Crystal record: BaMgAuAg (R3m)

The starting structure is a calculated one from the Alexandria database (agm005212241).

Method
Our DFT code relaxed the cell in r2SCAN, with our DFT code's soft PAW datasets, plane waves to 500 eV, Gaussian smearing of 0.1 eV. That geometry also served for the hybrid HSE06 (our DFT code). A copy was also relaxed with PBEsol (our DFT code) and the machine-learned potential PET-MAD-S 1.6.

Computing times, on virtual CPUs of a shared AMD EPYC server
Method | k-points | One run
r2SCAN (our DFT code) | 9×9×9 | 80 s on 1 CPU
r2SCAN (VASP) | 9×9×9 | not given
PBEsol (our DFT code) | 9×9×9 | 47 s on 1 CPU
r2SCAN+SOC (our DFT code) | 9×9×9 | 3 min on 1 CPU
r2SCAN-L (VASP) | 9×9×9 | not given
OFR2 (VASP) | 9×9×9 | not given
HSE06 (our DFT code) | 9×9×9 | 72 s on 8 CPUs
PET-MAD-S 1.6 | n/a | under 1 s on 1 CPU
One run is the wall time to compute the 4-atom cell from scratch, at fixed geometry with those k-points, plus any analysis of its bands, orbitals and charges, which differs between methods.

The Fermi velocity is from interpolated bands, which at times puts it 10 to 20% too low. HSE06 tends to make a metal's bands too wide and its moments too large, so a GGA is often nearer to measurement. The density of states is a broadened average over interpolated bands, and can be 20% or more from the value at the Fermi level itself.

Properties
Property | r2SCAN | HSE06 | PBEsol | PET-MAD-S 1.6
Formation energy (eV/atom) | −0.484 | n/a | −0.447 | −0.483
Volume per atom (Å³) | 27.71 | n/a | 26.65 | 27.57
Bulk modulus (GPa) | n/a | n/a | 42 | 41
Density of states at E_F (states/eV per atom) | 0.50 | 0.46 | 0.51 | n/a
Shear modulus (GPa) | n/a | n/a | 20 | 19
Debye temperature from elasticity (K) | n/a | n/a | 184 | 181
Highest phonon at Γ (cm⁻¹) | n/a | n/a | 250 | 237
Mean Fermi velocity (10⁵ m/s) | 6.1 | 6.9 | 5.9 | n/a

It has no band gap in r2SCAN. It has none in HSE06 either.

Stability
At 0 K, PBEsol finds no imaginary vibration at the zone centre.

Structure
The crystal is trigonal, R3m (No. 160, hexagonal axes), with a = 4.769 Å, c = 16.883 Å. Its sites are Mg 3a (0, 0, 0.4946); Ag 3a (0, 0, 0.1982); Ba 3a (0, 0, 0.9996); Au 3a (0, 0, 0.8006).